Relaxed structures: RuIn3

Biaxial strain was applied to RuIn3 in the (110) plane. Positive strain is tensile. The atoms and the rest of the lattice relaxed, so that the only stress is the imposed one.

RuIn3 (P42/mnm), +1% biaxial strain in the (110) plane, relaxed in HSE06 (VASP):
{"group": "Cmmm", "cell": {"a": 9.847, "b": 10.009, "c": 7.338}, "sites": [["In", "4e", 0.25, 0.25, 0], ["In", "4f", 0.25, 0.25, 0.5], ["In", "8n", 0, 0.1549, 0.2369], ["In", "8o", 0.1558, 0.5, 0.2643], ["Ru", "4g", 0.1558, 0, 0], ["Ru", "4j", 0, 0.3444, 0.5]]}

RuIn3 (P42/mnm), +1% biaxial strain in the (110) plane, relaxed in PBEsol (VASP):
{"group": "Cmmm", "cell": {"a": 9.81, "b": 9.976, "c": 7.309}, "sites": [["In", "4e", 0.25, 0.25, 0], ["In", "4f", 0.25, 0.25, 0.5], ["In", "8n", 0, 0.1562, 0.2373], ["In", "8o", 0.1569, 0.5, 0.2639], ["Ru", "4g", 0.1544, 0, 0], ["Ru", "4j", 0, 0.3459, 0.5]]}

RuIn3 (P42/mnm), +2% biaxial strain in the (110) plane, relaxed in HSE06 (VASP):
{"group": "Cmmm", "cell": {"a": 9.789, "b": 10.108, "c": 7.411}, "sites": [["In", "4e", 0.25, 0.25, 0], ["In", "4f", 0.25, 0.25, 0.5], ["In", "8n", 0, 0.1548, 0.2368], ["In", "8o", 0.1564, 0.5, 0.2655], ["Ru", "4g", 0.1563, 0, 0], ["Ru", "4j", 0, 0.3443, 0.5]]}

RuIn3 (P42/mnm), +2% biaxial strain in the (110) plane, relaxed in PBEsol (VASP):
{"group": "Cmmm", "cell": {"a": 9.746, "b": 10.075, "c": 7.382}, "sites": [["In", "4e", 0.25, 0.25, 0], ["In", "4f", 0.25, 0.25, 0.5], ["In", "8n", 0, 0.1562, 0.2371], ["In", "8o", 0.1575, 0.5, 0.2651], ["Ru", "4g", 0.1548, 0, 0], ["Ru", "4j", 0, 0.3458, 0.5]]}

RuIn3 (P42/mnm), +3% biaxial strain in the (110) plane, relaxed in HSE06 (VASP):
{"group": "Cmmm", "cell": {"a": 9.731, "b": 10.208, "c": 7.483}, "sites": [["In", "4e", 0.25, 0.25, 0], ["In", "4f", 0.25, 0.25, 0.5], ["In", "8n", 0, 0.1546, 0.2365], ["In", "8o", 0.157, 0.5, 0.2666], ["Ru", "4g", 0.1568, 0, 0], ["Ru", "4j", 0, 0.3444, 0.5]]}

RuIn3 (P42/mnm), +3% biaxial strain in the (110) plane, relaxed in PBEsol (VASP):
{"group": "Cmmm", "cell": {"a": 9.685, "b": 10.174, "c": 7.454}, "sites": [["In", "4e", 0.25, 0.25, 0], ["In", "4f", 0.25, 0.25, 0.5], ["In", "8n", 0, 0.1562, 0.2368], ["In", "8o", 0.1582, 0.5, 0.2662], ["Ru", "4g", 0.1553, 0, 0], ["Ru", "4j", 0, 0.3459, 0.5]]}

RuIn3 (P42/mnm), +3% biaxial strain in the (110) plane, relaxed in r2SCAN (VASP):
{"group": "Cmmm", "cell": {"a": 9.755, "b": 10.24, "c": 7.527}, "sites": [["In", "4e", 0.25, 0.25, 0], ["In", "4f", 0.25, 0.25, 0.5], ["In", "8n", 0, 0.1548, 0.2361], ["In", "8o", 0.1571, 0.5, 0.267], ["Ru", "4g", 0.1576, 0, 0], ["Ru", "4j", 0, 0.3438, 0.5]]}

RuIn3 (P42/mnm), +3% biaxial strain in the (110) plane, other dimensions held, relaxed in HSE06 (VASP):
{"group": "Cmmm", "cell": {"a": 9.91, "b": 10.208, "c": 7.483}, "sites": [["In", "4e", 0.25, 0.25, 0], ["In", "4f", 0.25, 0.25, 0.5], ["In", "8n", 0, 0.1544, 0.2357], ["In", "8o", 0.1559, 0.5, 0.2662], ["Ru", "4g", 0.1571, 0, 0], ["Ru", "4j", 0, 0.3434, 0.5]]}

RuIn3 (P42/mnm), +3% biaxial strain in the (110) plane, other dimensions held, relaxed in PBEsol (VASP):
{"group": "Cmmm", "cell": {"a": 9.877, "b": 10.174, "c": 7.454}, "sites": [["In", "4e", 0.25, 0.25, 0], ["In", "4f", 0.25, 0.25, 0.5], ["In", "8n", 0, 0.1559, 0.236], ["In", "8o", 0.1571, 0.5, 0.2659], ["Ru", "4g", 0.1557, 0, 0], ["Ru", "4j", 0, 0.3449, 0.5]]}

RuIn3 (P42/mnm), +3% biaxial strain in the (110) plane, other dimensions held, relaxed in r2SCAN (VASP):
{"group": "Cmmm", "cell": {"a": 9.941, "b": 10.24, "c": 7.527}, "sites": [["In", "4e", 0.25, 0.25, 0], ["In", "4f", 0.25, 0.25, 0.5], ["In", "8n", 0, 0.1546, 0.2351], ["In", "8o", 0.156, 0.5, 0.2667], ["Ru", "4g", 0.1579, 0, 0], ["Ru", "4j", 0, 0.3427, 0.5]]}
